Trigonal AgZnSeH from first principles

AgZnSeH was derived from NaZnSeH (R-3m) by replacing Na by Ag.

HSE06: hybrid DFT (VASP), gave the structure
r2SCAN: meta-GGA DFT (VASP), relaxed for itself
PET-OMAD-S: machine-learned potential, relaxed for itself
mBJ: DFT with a model potential (VASP), at the HSE06 geometry

Computing times, on virtual CPUs of a shared Intel Xeon server
Method | k-points | One run
HSE06 (VASP) | 4×4×4 | 7 min on 12 CPUs
r2SCAN (VASP) | 7×7×7 | 3.7 min on 2 CPUs
mBJ (VASP) | 7×7×7 | 27 min on 1 CPU
M11-L (VASP) | 7×7×7 | 16 min on 4 CPUs
M06 (VASP) | 4×4×4 | 3.8 min on 16 CPUs
PET-OMAD-S | n/a | under 1 s on 1 CPU
One run is the wall time to compute the 8-atom cell from scratch, at fixed geometry with those k-points, plus any analysis of its bands, orbitals and charges, which differs between methods. Semilocal runs correct the energies, forces and stresses of HSE06 (VASP) for a coarse k-mesh, and a single run's time leaves them out.

A machine-learned potential finds that this structure, once disturbed, distorts and gains at least 112 meV per atom. The HSE06 k-mesh is coarse, which can put its gap about 0.05 eV off.

Property | HSE06 | r2SCAN | PET-OMAD-S | mBJ
Band gap (eV) | 2.15 | 1.55 | n/a | 2.37
Formation energy (eV/atom) | −0.137 | −0.110 | −0.009 | n/a
Volume per atom (Å³) | 17.29 | 16.85 | 16.04 | n/a
Harmonic-mean hole mass (m_e) | n/a | 0.43 | n/a | n/a

In HSE06 the gap is indirect; the valence edge is mainly Se p. Local-orbital LDA in the program SIESTA disagrees on the band gap, giving 0.69 eV. PBEsol+D3(BJ) in the program VASP disagrees on the band gap, giving 0.79 eV.

At 0 K, PET-OMAD-S finds it unstable against strain.

Trigonal, R-3m (No. 166, hexagonal axes), with a = 3.860 Å, c = 32.163 Å
H 6c (0, 0, 0.1891)
Ag 3a (0, 0, 0), 3b (0, 0, 1/2)
Zn 6c (0, 0, 0.2406)
Se 6c (0, 0, 0.3925)

Zn has 1 H at 1.66 and 3 Se at 2.48 Å.